Crystal record: Sr2Mg2GaSn (Pmc21)

Sr2Mg2GaSn was derived from SrMgSn (Pnma) by replacing 50% of the Sn by Ga in an ordered pattern.

How was it computed?
We optimised the atoms and lattice with plane-wave r2SCAN in VASP, keeping the symmetry. We then ran the hybrid HSE06 (VASP) on the result. For comparison we relaxed it with PBEsol (Quantum ESPRESSO) and the machine-learned potential PET-OMat-S.

Computing times, on virtual CPUs of a shared Intel Xeon server
Method | k-points | One run
r2SCAN (VASP) | 4×7×4 | not given
r2SCAN (GPAW) | 4×7×4 | 31 min on 8 CPUs
PBEsol (Quantum ESPRESSO) | 4×7×4 | not given
SCAN+rVV10 (VASP) | 4×7×4 | not given
LAK (VASP) | 4×7×4 | not given
HSE06 (VASP) | 4×6×4 | not given
HSEsol (VASP) | 4×6×4 | not given
PET-OMat-S | n/a | under 1 s on 1 CPU
One run is the wall time to compute the 12-atom cell from scratch, at fixed geometry with those k-points, plus any analysis of its bands, orbitals and charges, which differs between methods. HSE06 (VASP) takes its exact exchange from every second k-point along each axis. HSEsol (VASP) takes its exact exchange from every second k-point along each axis.

HSE06 tends to make a metal's bands too wide and its moments too large, so a GGA is often nearer to measurement. The density of states is a broadened average over interpolated bands, and can be 20% or more from the value at the Fermi level itself.

Where are the atoms?
{"space_group": "Pmc21 (No. 26)", "abc_angstrom": [4.8, 8.769, 8.109], "angles": [90, 90, 90], "sites": [["Mg", "2b", 0.5, 0.176, 0.8542], ["Mg", "2a", 0, 0.3095, 0.1527], ["Sr", "2b", 0.5, 0.4333, 0.4863], ["Sr", "2a", 0, 0.0593, 0.5073], ["Ga", "2b", 0.5, 0.1373, 0.2157], ["Sn", "2a", 0, 0.643, 0.2838]]}

What is known of its stability?
At 0 K, PET-OMat-S finds no imaginary vibration in a supercell of 24 atoms. Its r2SCAN energy of mixing from SrMgSn and SrMgGa in the Pnma structure is +10 meV/atom.

What does the calculation predict?
Property | r2SCAN | HSE06 | PBEsol | PET-OMat-S
Formation energy (eV/atom) | −0.504 | n/a | −0.461 | −0.432
Volume per atom (Å³) | 28.44 | n/a | 27.67 | 29.03
Bulk modulus (GPa) | n/a | n/a | n/a | 33
Density of states within 0.4 eV of E_F (states/eV per atom) | 0.47 | 0.36 | 0.50 | n/a

It has no band gap in r2SCAN. It has none in HSE06 or HSEsol either.